Magnetic moments of PrNi2Ge3 (I4/mmm)

The starting structure is that of ScNi2Si3 (I4/mmm), with Sc replaced by Pr, and Si replaced by Ge.

VASP relaxed the atoms and the lattice in PBE, with PBE PAW potentials (Ni_pv, Ge_d, Pr_3), a 520 eV cutoff, Gaussian smearing of 0.1 eV and 6×6×6 k-points along the computed cell's own vectors. The spins are collinear and spin–orbit coupling is left out, so no moment has an orbital part. An atom's moment is the part within a sphere round it, so the atoms' moments needn't add up to the cell's.

Computing times, on virtual CPUs of a shared Intel Xeon server
Method | k-points | Work | Runs | Total CPU time
PBE (VASP) | 6×6×6 | 1 cell of 12 atoms, relaxed | 6 | 4.3 h
A total includes any relaxation, mostly from another method's geometry, and further runs for band edges, spin states, other properties or references, whose cells and meshes can differ.

The 4f electrons of Pr are frozen in the core, as in Pr³⁺, so no computed moment includes theirs. By Hund's rules the free ion has 3.2 μB, from spin and orbit together, and a crystal's field can lower that. The PBE formation energy is against the pure elements, each relaxed by the same method, and has no fitted corrections. In a test on known compounds, such values lay typically 0.05 eV per atom from measured enthalpies, and over 0.18 in one case of ten. It doesn't show whether the crystal is stable against other compounds.

The crystal is tetragonal (I4/mmm). Its 12-atom cell in extended XYZ format, in Å:
12
Lattice="0 -4.1578 0 -4.1578 0 0 2.0789 -2.0789 -12.1779" pbc="T T T"
Ni 0 -2.079 -6.089
Ni -2.079 -4.158 -6.089
Ni -2.079 -2.079 -2.41
Ni 0 -4.158 -9.768
Ge 0 -2.079 -1.251
Ge -2.079 -4.158 -1.251
Ge -2.079 -4.158 -10.927
Ge -2.079 -2.079 -4.842
Ge 0 -4.158 -7.336
Ge 0 -2.079 -10.927
Pr 0 -4.158 -3.717
Pr -2.079 -2.079 -8.461

Spin moments in μB, without the 4f electrons of Pr, in the same order of atoms:
PBE: 0.00 0.00 0.00 0.00 0.00 0.00 0.00 0.00 0.00 0.00 0.00 0.00

Property | Method and value
Net spin moment of the 12-atom cell, without the 4f electrons of Pr | PBE gives 0.00 μB
Formation energy | PBE gives −0.561 eV/atom
Volume | PBE gives 17.54 Å³ per atom

In PBE the state given has no atom with a moment of 0.1 μB or more, and no gap or one of under 0.1 eV. Its spins started with sizes of 1.5 μB on Ni. The crystal was first relaxed from a start with parallel spins, and two other patterns of signs were then tried at that geometry. Both ended with much the same moments as the first. An order that wasn't tried may lie lower. The relaxation kept the symmetry of the atoms and their starting spins. Any distortions of under 0.02 Å were then averaged out.